Relaxed structures: Sr8In2P

One point defect at a time was put into Sr8In2P: Sr vacancy (6-fold site); Sr vacancy (7-fold site). The perfect cell has 33 atoms. Its lattice was held, and the atoms relaxed.

Sr8In2P (P-1), relaxed in r2SCAN:
{"group": "P-1", "cell": {"a": 4.434, "b": 9.193, "c": 12.487, "alpha": 93.53, "beta": 100.23, "gamma": 90.0}, "sites": [["In", "2i", 0.341, 0.7025, 0.6816], ["P", "1a", 0, 0, 0], ["Sr", "2i", 0.104, 0.5212, 0.208], ["Sr", "2i", 0.1238, 0.0154, 0.2483], ["Sr", "2i", 0.2637, 0.3027, 0.5277], ["Sr", "2i", 0.4915, 0.7802, 0.9831]]}

Sr8In2P (P-1), relaxed in PBEsol:
{"group": "P-1", "cell": {"a": 4.345, "b": 9.037, "c": 12.282, "alpha": 93.34, "beta": 100.19, "gamma": 90.0}, "sites": [["In", "2i", 0.3411, 0.703, 0.6826], ["P", "1a", 0, 0, 0], ["Sr", "2i", 0.1038, 0.5271, 0.2077], ["Sr", "2i", 0.1252, 0.0111, 0.2497], ["Sr", "2i", 0.2644, 0.3015, 0.5283], ["Sr", "2i", 0.4904, 0.7772, 0.981]]}

A neutral Sr vacancy (6-fold site) in Sr8In2P (P-1), 33-atom cell, relaxed in r2SCAN:
32
Lattice="0.5074 4.4338 -9.1789 -12.2882 -2.2169 0.0909 -0.5074 8.8676 9.1789" pbc="T T T"
P -0.368 4.473 -8.553
Sr -6.297 2.521 -7.227
Sr -1.915 4.24 -5.657
In -8.256 5.1 -5.744
Sr -9.471 2.22 -4.405
Sr -10.012 6.878 -3.489
In -3.5 2.801 -2.964
In -3.455 6.104 -2.957
Sr -6.426 4.446 -2.719
Sr -6.132 8.567 -2.69
Sr -0.059 6.3 -2.142
Sr -0.221 2.128 -1.797
Sr -3.626 0.261 -0.417
P -11.892 6.66 -0.449
Sr -2.785 8.771 -0.322
Sr -2.966 4.451 0.071
Sr -9.077 2.032 0.245
P -12.153 2.178 0.169
Sr -8.954 6.401 0.438
Sr -11.73 8.767 1.86
Sr -12.062 4.479 2.065
Sr -12.022 0.135 2.276
In -8.444 8.697 2.948
Sr -5.776 2.113 3.022
Sr -5.959 6.389 3.028
In -8.63 3.957 3.237
Sr -2.896 8.975 4.271
Sr -2.7 4.424 4.637
Sr -9.904 6.613 5.042
Sr -6.614 9.223 5.837
In -4.396 6.682 6.402
Sr -0.978 7.063 7.369

A neutral Sr vacancy (6-fold site) in Sr8In2P (P-1), 33-atom cell, relaxed in PBEsol:
32
Lattice="0.4839 4.3451 -9.024 -12.0877 -2.1726 0.069 -0.4839 8.6903 9.024" pbc="T T T"
P -0.41 4.404 -8.416
Sr -6.141 2.5 -7.066
Sr -1.881 4.157 -5.59
In -8.139 5.017 -5.608
Sr -9.338 2.145 -4.314
Sr -9.895 6.773 -3.389
In -3.468 2.754 -2.936
In -3.413 5.977 -2.896
Sr -6.366 4.352 -2.64
Sr -6.073 8.393 -2.631
Sr -0.058 6.158 -2.142
Sr -0.237 2.085 -1.798
P -11.684 6.537 -0.52
Sr -3.623 0.27 -0.406
Sr -2.734 8.59 -0.323
P -11.924 2.134 0.142
Sr -2.908 4.346 0.104
Sr -8.884 1.935 0.202
Sr -8.794 6.214 0.399
Sr -11.532 8.589 1.792
Sr -11.854 4.4 2.03
Sr -11.797 0.13 2.242
In -8.286 8.514 2.835
Sr -5.647 2.082 2.98
Sr -5.828 6.237 2.955
In -8.487 3.877 3.172
Sr -2.853 8.807 4.139
Sr -2.613 4.339 4.546
Sr -9.732 6.501 4.979
Sr -6.508 9.048 5.703
In -4.332 6.552 6.28
Sr -0.978 6.955 7.207

A neutral Sr vacancy (7-fold site) in Sr8In2P (P-1), 33-atom cell, relaxed in r2SCAN:
32
Lattice="0.5074 4.4338 -9.1789 -12.2882 -2.2169 0.0909 -0.5074 8.8676 9.1789" pbc="T T T"
In -8.038 4.5 -6.251
Sr -2.478 4.321 -4.804
Sr -9.567 2.202 -4.343
Sr -9.537 6.686 -4.305
Sr -6.308 4.373 -2.921
Sr -6.277 8.872 -2.883
In -3.75 6.612 -2.715
In -3.689 2.213 -2.467
Sr -0.135 2.251 -1.971
Sr -0.146 6.594 -2.043
Sr -0.113 11.099 -2.046
Sr -3.025 8.863 -0.182
Sr -2.936 -0.041 -0.092
Sr -3.053 4.484 -0.057
P -12.271 6.636 0.008
P -0.01 4.458 0.061
Sr -9.236 6.647 0.149
P -12.121 11.069 0.065
Sr -9.281 2.234 0.23
Sr -9.052 11.053 0.408
Sr -12.212 -0.032 2.11
Sr -12.216 4.501 2.119
Sr -12.137 8.825 2.076
Sr -5.978 2.275 2.696
Sr -5.931 6.648 2.722
In -8.552 4.517 2.835
In -8.599 8.703 2.959
Sr -2.812 4.445 4.41
Sr -2.935 8.964 4.385
Sr -10.052 6.613 5.034
Sr -6.792 8.935 6.249
In -4.233 6.698 6.476

A neutral Sr vacancy (7-fold site) in Sr8In2P (P-1), 33-atom cell, relaxed in PBEsol:
32
Lattice="0.4839 4.3451 -9.024 -12.0877 -2.1726 0.069 -0.4839 8.6903 9.024" pbc="T T T"
In -7.875 4.363 -6.154
Sr -2.476 4.243 -4.779
Sr -9.425 2.154 -4.222
Sr -9.386 6.539 -4.231
Sr -6.187 8.699 -2.869
Sr -6.231 4.297 -2.842
In -3.688 6.477 -2.646
In -3.637 2.181 -2.421
Sr -0.162 2.215 -1.973
Sr -0.166 6.463 -2.029
Sr -0.141 10.866 -2.049
Sr -2.891 -0.04 -0.061
Sr -3.003 8.695 -0.142
Sr -3.01 4.394 -0.011
P -12.081 6.507 -0.005
P -11.894 10.846 0.018
P -12.089 2.194 0.141
Sr -9.075 6.52 0.083
Sr -9.108 2.179 0.196
Sr -8.864 10.821 0.347
Sr -11.917 8.657 2.047
Sr -11.984 -0.051 2.076
Sr -12.001 4.418 2.097
Sr -5.877 2.248 2.619
Sr -5.812 6.51 2.617
In -8.427 4.46 2.769
In -8.446 8.529 2.901
Sr -2.764 4.336 4.281
Sr -2.894 8.798 4.26
Sr -9.903 6.492 5.001
Sr -6.678 8.751 6.134
In -4.136 6.562 6.358
